Monoclinic Sn8Se3S5 from first principles

Sn8Se3S5 was derived from SnS (Pnma) by replacing 37.5% of the S by Se in an ordered pattern.

How was it computed?
We optimised the atoms and lattice with plane-wave rev-vdW-DF2 in VASP, keeping the symmetry. We then ran the hybrid HSE06 (VASP) and r2SCAN (VASP) on the result.

Computing times, on virtual CPUs of a shared server
Method | k-points | One run
rev-vdW-DF2 (VASP) | 4×4×2 | 2.8 min on 4 CPUs
r2SCAN (VASP) | 4×4×2 | 11 min on 2 CPUs
HSE06 (VASP) | 2×2×1 | 2.9 min on 1 CPU
One run is the wall time to compute the 16-atom cell from scratch, at fixed geometry with those k-points, plus any analysis of its bands, orbitals and charges, which differs between methods.

The formation energy's elemental references include the S8 molecule.

Where are the atoms?
data_Sn8Se3S5
_symmetry_space_group_name_H-M 'Cm'
_symmetry_Int_Tables_number 8
_cell_length_a 8.737
_cell_length_b 8.192
_cell_length_c 11.492
_cell_angle_alpha 90
_cell_angle_beta 90.1
_cell_angle_gamma 90
loop_
_atom_site_label
_atom_site_fract_x
_atom_site_fract_y
_atom_site_fract_z
Se1 0.8873 0 0.3563
S1 0.38 0 0.3527
S2 0.3638 0.2503 0.6479
S3 0.1342 0.2512 0.1504
Se2 0.1144 0 0.8569
Se3 0.6135 0 0.8544
Sn1 0.0631 0 0.618
Sn2 0.5631 0 0.6152
Sn3 0.1745 0.2427 0.3774
Sn4 0.3333 0.25 0.8762
Sn5 0.935 0 0.1177
Sn6 0.4323 0 0.1249

What is known of its stability?
Its rev-vdW-DF2 energy of mixing from SnS and SnSe in the Pnma structure is +7 meV/atom.

What does the calculation predict?
Property | rev-vdW-DF2 | HSE06 | r2SCAN
Band gap (eV) | 0.74 | 1.17 | 0.86
Formation energy (eV/atom) | −0.547 | n/a | n/a
Volume per atom (Å³) | 25.71 | n/a | n/a
Harmonic-mean electron mass (m_e) | 0.216 | n/a | 0.216

In rev-vdW-DF2 the gap is indirect; the valence edge is mainly Sn s and Se p; the conduction edge is mainly Sn p.